Relaxed structures: GaN

In GaN, one Ga atom in 18 was replaced by Mn or In. All runs used one cell of 36 atoms, in which the atoms and the lattice relaxed.

Mn substituting for Ga in GaN (P63mc), 1 in 18, spin-polarized, relaxed in PBE (VASP):
{"group": "R3m", "cell": {"a": 9.657, "c": 15.763}, "sites": [["Ga", "3a", 0, 0, 0.2774], ["Ga", "3a", 0, 0, 0.6106], ["Ga", "9b", 0.1109, 0.5554, 0.4438], ["Ga", "9b", 0.111, 0.222, 0.1112], ["Ga", "9b", 0.1111, 0.2221, 0.4441], ["Ga", "18c", 0, 0.3337, 0.2777], ["Mn", "3a", 0, 0, 0.9439], ["N", "3a", 0, 0, 0.0712], ["N", "3a", 0, 0, 0.403], ["N", "3a", 0, 0, 0.736], ["N", "9b", 0.11, 0.555, 0.569], ["N", "9b", 0.1107, 0.5553, 0.9034], ["N", "9b", 0.111, 0.5555, 0.2362], ["N", "18c", 0.0003, 0.3334, 0.0697]]}

In substituting for Ga in GaN (P63mc), 1 in 18, relaxed in PBE (VASP):
{"group": "R3m", "cell": {"a": 9.717, "c": 15.827}, "sites": [["Ga", "3a", 0, 0, 0.6107], ["Ga", "3a", 0, 0, 0.9443], ["Ga", "9b", 0.108, 0.554, 0.7756], ["Ga", "9b", 0.1092, 0.5546, 0.113], ["Ga", "9b", 0.111, 0.2221, 0.7774], ["Ga", "18c", 0.0008, 0.3361, 0.2774], ["In", "3a", 0, 0, 0.2772], ["N", "3a", 0, 0, 0.0705], ["N", "3a", 0, 0, 0.4126], ["N", "3a", 0, 0, 0.7366], ["N", "9b", 0.0946, 0.5473, 0.8994], ["N", "9b", 0.1106, 0.5553, 0.2375], ["N", "9b", 0.1108, 0.5554, 0.5699], ["N", "18c", 0.0013, 0.3337, 0.4025]]}
